GaAlBAs3 (C2221)

The starting structure is that of GaAs (F-43m), with 1/3 of the Ga replaced by B and 1/3 of the Ga replaced by Al in one ordered arrangement.

PBE: plane-wave DFT (Quantum ESPRESSO), gave the structure
HSE06@PBE: hybrid DFT (GPAW), at the PBE geometry
MACE-MPA-0: machine-learned potential, relaxed for itself
r2SCAN: meta-GGA DFT (GPAW), at the PBE geometry

Computing times, on virtual CPUs of a shared server
Method | k-points | One run
PBE (Quantum ESPRESSO) | 5×5×5 | not given
r2SCAN (GPAW) | 5×5×5 | 4.5 min on 4 CPUs
HSE06@PBE (GPAW) | 3×3×3 | 2.9 min on 4 CPUs
MACE-MPA-0 | n/a | under 1 s on 1 CPU
One run is the wall time to compute the 12-atom cell from scratch, at fixed geometry with those k-points, plus any analysis of its bands, orbitals and charges, which differs between methods.

In PBE, the conduction edge lies off the points of symmetry and was only roughly located, which at times puts the electron mass 10% or more off.

data_GaAlBAs3
_symmetry_space_group_name_H-M 'C2221'
_symmetry_Int_Tables_number 20
_cell_length_a 5.485
_cell_length_b 16.143
_cell_length_c 5.406
_cell_angle_alpha 90
_cell_angle_beta 90
_cell_angle_gamma 90
loop_
_atom_site_label
_atom_site_fract_x
_atom_site_fract_y
_atom_site_fract_z
B1 0 0.4249 0.25
Al1 0 0.7461 0.25
Ga1 0 0.0834 0.25
As1 0.2225 0.3423 0.4584
As2 0.7084 0 0

Al has 4 As at 2.45 Å; Ga has 4 As at 2.49 to 2.50 Å; B has 4 As at 2.13 to 2.15 Å.

At 0 K, MACE-MPA-0 finds no imaginary vibration in a supercell of 24 atoms.

Property | Method and value
Band gap (eV) | PBE gives 1.12, HSE06@PBE gives 1.71, r2SCAN gives 1.41
Formation energy (eV/atom) | PBE gives −0.180, MACE-MPA-0 gives −0.143
Volume per atom (Å³) | PBE gives 19.94, MACE-MPA-0 gives 20.11
Bulk modulus (GPa) | MACE-MPA-0 gives 75
Harmonic-mean electron mass (m_e) | PBE gives 0.310
Harmonic-mean hole mass (m_e) | PBE gives 0.19

In PBE the gap is nearly direct; the valence edge is mainly As p. Local-orbital PBE in the program CP2K disagrees on the harmonic-mean electron mass, giving 0.117 m_e.